Relaxed structures: In2Ge2O7

In In2Ge2O7, every Ge atom was replaced by Si or Sn. Each began in the structure of In2Ge2O7, and the atoms and the lattice relaxed within its symmetry.

In2Ge2O7 (Fd-3m), relaxed in PBE+SOC (our DFT code):
{"group": "Fd-3m", "origin": 2, "cell": {"a": 9.873}, "sites": [["Ge", "16c", 0, 0, 0], ["In", "16d", 0, 0, 0.5], ["O", "8b", 0.125, 0.125, 0.625], ["O", "48f", 0.0793, 0.375, 0.375]]}

In2Si2O7 (Fd-3m), relaxed in PBE+SOC (our DFT code):
{"group": "Fd-3m", "origin": 2, "cell": {"a": 9.538}, "sites": [["In", "16d", 0, 0, 0.5], ["O", "8b", 0.125, 0.125, 0.625], ["O", "48f", 0.0711, 0.375, 0.375], ["Si", "16c", 0, 0, 0]]}

In2Sn2O7 (Fd-3m), relaxed in r2SCAN (our DFT code):
{"group": "Fd-3m", "origin": 2, "cell": {"a": 10.235}, "sites": [["In", "16d", 0, 0, 0.5], ["O", "8b", 0.125, 0.125, 0.625], ["O", "48f", 0.0913, 0.375, 0.375], ["Sn", "16c", 0, 0, 0]]}

In2Sn2O7 (Fd-3m), relaxed in PBE (VASP):
{"group": "Fd-3m", "origin": 2, "cell": {"a": 10.38}, "sites": [["In", "16d", 0, 0, 0.5], ["O", "8b", 0.125, 0.125, 0.625], ["O", "48f", 0.0916, 0.375, 0.375], ["Sn", "16c", 0, 0, 0]]}

In2Sn2O7 (Fd-3m), relaxed in PBE+SOC (our DFT code):
{"group": "Fd-3m", "origin": 2, "cell": {"a": 10.371}, "sites": [["In", "16d", 0, 0, 0.5], ["O", "8b", 0.125, 0.125, 0.625], ["O", "48f", 0.0915, 0.375, 0.375], ["Sn", "16c", 0, 0, 0]]}

In2Si2O7 (Fd-3m), held on the lattice of In2Ge2O7, relaxed in r2SCAN (our DFT code):
{"group": "Fd-3m", "origin": 2, "cell": {"a": 9.738}, "sites": [["In", "16d", 0, 0, 0.5], ["O", "8b", 0.125, 0.125, 0.625], ["O", "48f", 0.0705, 0.375, 0.375], ["Si", "16c", 0, 0, 0]]}

In2Si2O7 (Fd-3m), held on the lattice of In2Ge2O7, relaxed in PBE (VASP):
{"group": "Fd-3m", "origin": 2, "cell": {"a": 9.878}, "sites": [["In", "16d", 0, 0, 0.5], ["O", "8b", 0.125, 0.125, 0.625], ["O", "48f", 0.0705, 0.375, 0.375], ["Si", "16c", 0, 0, 0]]}

In2Si2O7 (Fd-3m), held on the lattice of In2Ge2O7, relaxed in PBE+SOC (our DFT code):
{"group": "Fd-3m", "origin": 2, "cell": {"a": 9.874}, "sites": [["In", "16d", 0, 0, 0.5], ["O", "8b", 0.125, 0.125, 0.625], ["O", "48f", 0.0705, 0.375, 0.375], ["Si", "16c", 0, 0, 0]]}
